Orthorhombic Li2PbS3 from first principles

This crystal was modelled from Li2SnS3 (Imm2) by replacing Sn by Pb.

r2SCAN: meta-GGA DFT (VASP), gave the structure
HSE06: hybrid DFT (VASP), at the r2SCAN geometry

Computing times, on virtual CPUs of a shared Intel Xeon server
Method | k-points | One run
r2SCAN (VASP) | 7×7×7 | 3.9 min on 1 CPU
LAK (VASP) | 7×7×7 | 6.1 min on 1 CPU
HSE06 (VASP) | 4×4×4 | 2.9 min on 12 CPUs
RS-DDH (VASP) | 4×4×4 | 2.6 min on 12 CPUs
One run is the wall time to compute the 6-atom cell from scratch, at fixed geometry with those k-points, plus any analysis of its bands, orbitals and charges, which differs between methods. One run of RS-DDH (VASP) leaves out the run for its permittivity.

Spin-orbit coupling is left out of the properties listed below, though the crystal holds Pb. The formation energy's elemental references include the S8 molecule. For the thermal conductivity, force constants were fitted to randomly displaced supercells, with k-meshes of their own, for the phonons' Boltzmann equation with three-phonon, four-phonon and isotope scattering. The crystal is perfect, ordered and at its 0 K volume, and conduction and scattering by electrons are left out. With r2SCAN or PBEsol, half of about 90 measured crystals came within a fifth and nine in ten within a factor of 2, not counting the softest and most anharmonic, for which no value is given. Where no program gave Born charges under r2SCAN, PBEsol's were used, which in eleven tests changed a value by up to 4%. A learned potential lacks long-range dipole forces, and is typically 10 to 25% from DFT.

The crystal is orthorhombic (Imm2). Its primitive cell in JSON:
{"lattice_angstrom": [[-4.043, 0.0, 0.0], [0.0, 0.0, -5.6173], [2.0215, -6.0511, -2.8086]], "species": ["Li", "Li", "S", "S", "S", "Pb"], "fractional": [[0.3282, 0.6695, 0.6564], [0.6718, 0.3259, 0.3436], [0.5, 0.7467, 0.0], [0.1717, 0.0945, 0.3433], [0.8283, 0.4379, 0.6567], [0.0, 0.0356, 0.0]]}

Property | Method and value
Band gap (eV) | r2SCAN gives 1.26, HSE06 gives 1.94
Formation energy (eV/atom) | r2SCAN gives −0.876
Volume per atom (Å³) | r2SCAN gives 22.90
Mean lattice thermal conductivity at 300 K (W/(m K)) | r2SCAN gives 6.98

In r2SCAN the valence edge is mainly S p; the conduction edge is mainly S p and Pb s. Local-orbital LDA in the program SIESTA disagrees on the band gap, giving 0.71 eV.

At 0 K, PBEsol in the program VASP finds no imaginary vibration at the zone centre.